Relaxed structures: BaSb2O6

Films of BaSb2O6 with (11-20) faces were cut to different thicknesses. Each has the bulk's composition, and bare surfaces. The in-plane lattice was held at the bulk's, and all atoms relaxed.

The (11-20) surface of BaSb2O6 (P-31m), 5.4 Å film, relaxed in PBE:
18
Lattice="5.8415 0 0 0 9.3361 0 0 0 17.7696" pbc="T T F"
O 1.173 2.679 6.676
O 1.173 6.657 6.676
Ba 5.469 4.668 6.887
O 3.219 0 7.158
Sb 2.125 1.543 7.802
Sb 2.125 7.793 7.802
O 3.792 2.716 8.01
O 3.792 6.62 8.01
O 0.863 0 8.239
O 4.978 4.668 9.53
O 2.05 1.952 9.76
O 2.05 7.384 9.76
Sb 3.716 3.125 9.968
Sb 3.716 6.211 9.968
O 2.622 4.668 10.611
Ba 0.372 0 10.883
O 4.668 1.989 11.094
O 4.668 7.347 11.094

The (11-20) surface of BaSb2O6 (P-31m), 8.1 Å film, relaxed in PBE:
27
Lattice="5.8415 0 0 0 9.3361 0 0 0 20.4648" pbc="T T F"
O 1.58 2.812 6.475
O 1.58 6.524 6.475
O 1.106 0 7.453
Ba 0.055 4.668 7.504
O 3.688 0 7.555
Sb 2.379 1.556 7.596
Sb 2.379 7.78 7.596
O 3.807 2.802 8.421
O 3.807 6.534 8.421
O 1.62 1.842 9.424
O 1.62 7.494 9.424
O 1.701 4.668 9.757
Ba 0 0 10.232
Sb 2.921 3.123 10.232
Sb 2.921 6.213 10.232
O 4.14 4.668 10.708
O 4.222 1.842 11.041
O 4.222 7.494 11.041
O 2.035 2.802 12.044
O 2.035 6.534 12.044
O 2.153 0 12.909
Sb 3.463 1.556 12.869
Sb 3.463 7.78 12.869
O 4.736 0 13.012
Ba 5.787 4.668 12.961
O 4.262 2.812 13.99
O 4.262 6.524 13.99

The (11-20) surface of BaSb2O6 (P-31m), 10.8 Å film, relaxed in PBE:
36
Lattice="5.8415 0 0 0 9.3361 0 0 0 23.1599" pbc="T T F"
O 1.755 2.843 6.454
O 1.755 6.493 6.454
O 1.193 0 7.361
Ba 0.176 4.668 7.484
O 3.759 0 7.598
Sb 2.452 1.558 7.608
Sb 2.452 7.778 7.608
O 3.942 2.677 8.512
O 3.942 6.659 8.512
O 1.604 1.866 9.378
O 1.604 7.47 9.378
O 1.837 4.668 9.561
Ba 5.59 0 9.893
Sb 2.949 3.119 10.24
Sb 2.949 6.218 10.24
O 4.153 4.668 10.757
O 3.972 1.682 11.205
O 3.972 7.654 11.205
O 1.869 2.986 11.955
O 1.869 6.35 11.955
O 1.688 0 12.403
Sb 2.892 1.549 12.92
Sb 2.892 7.787 12.92
Ba 0.251 4.668 13.267
O 4.004 0 13.598
O 4.237 2.802 13.782
O 4.237 6.534 13.782
O 1.9 1.991 14.648
O 1.9 7.345 14.648
Sb 3.389 3.11 15.552
O 2.082 4.668 15.562
Sb 3.389 6.226 15.552
Ba 5.665 0 15.675
O 4.648 4.668 15.799
O 4.086 1.825 16.705
O 4.086 7.511 16.705
